Tetragonal Rb2ZnO2 from first principles

This crystal was derived from Na2ZnO2 (I4/mmm) by replacing Na by Rb.

The geometry is from r2SCAN (VASP, 520 eV cutoff) under symmetry constraints. Single-point runs followed with the hybrid HSE06 (VASP).

Computing times, on virtual CPUs of a shared AMD EPYC server
Method | k-points | One run
r2SCAN (VASP) | 6×6×6 | 3.8 min on 1 CPU
mBJ (VASP) | 6×6×6 | 1.7 min on 1 CPU
OFR2 (VASP) | 6×6×6 | 2.5 min on 2 CPUs
HSE06 (VASP) | 4×4×4 | 3.8 min on 4 CPUs
DD-r2SCANH (VASP) | 4×4×4 | 6.1 min on 2 CPUs
One run is the wall time to compute the 5-atom cell from scratch, at fixed geometry with those k-points, plus any analysis of its bands, orbitals and charges, which differs between methods. One run of DD-r2SCANH (VASP) leaves out the run for its permittivity.

For the thermal conductivity, force constants were fitted to randomly displaced supercells, with k-meshes of their own, for the phonons' Boltzmann equation with three-phonon, four-phonon and isotope scattering. The crystal is perfect, ordered and at its 0 K volume, and conduction and scattering by electrons are left out. With r2SCAN or PBEsol, half of about 90 measured crystals came within a fifth and nine in ten within a factor of 2, not counting the softest and most anharmonic, for which no value is given. Heat that tunnels between modes is added, by Wigner's formula. Where no program gave Born charges under r2SCAN, PBEsol's were used, which in eleven tests changed a value by up to 4%. Where vibrations are sensitive to thermal motion, as here, PBEsol has typically come out a sixth too low.

The crystal is tetragonal (I4/mmm). Its primitive cell in extended XYZ format, in Å:
5
Lattice="-4.1241 0 0 0 4.1241 0 2.0621 -2.0621 -6.7868" pbc="T T T"
O -2.062 2.062 -5.035
O 0 0 -1.752
Rb -2.062 2.062 -2.227
Rb 0 0 -4.56
Zn 0 0 0

Property | r2SCAN | HSE06
Band gap (eV) | 2.39 | 3.39
Formation energy (eV/atom) | −1.423 | n/a
Volume per atom (Å³) | 23.09 | n/a
Mean lattice thermal conductivity at 300 K (W/(m K)) | 2.33 | n/a

In r2SCAN the gap is direct; the valence edge is mainly O p; the conduction edge is mainly Zn d and O p. The hybrid DD-r2SCANH in the program VASP disagrees on the band gap, giving 5.02 eV. Local-orbital PBEsol+D3(BJ) in the program SIESTA disagrees on the volume per atom, giving 20.92 Å³.

At 0 K, PBEsol in the program VASP finds no imaginary vibration at the zone centre, though the machine-learned potential PET-OMat-S finds a vibration that is very soft or unstable.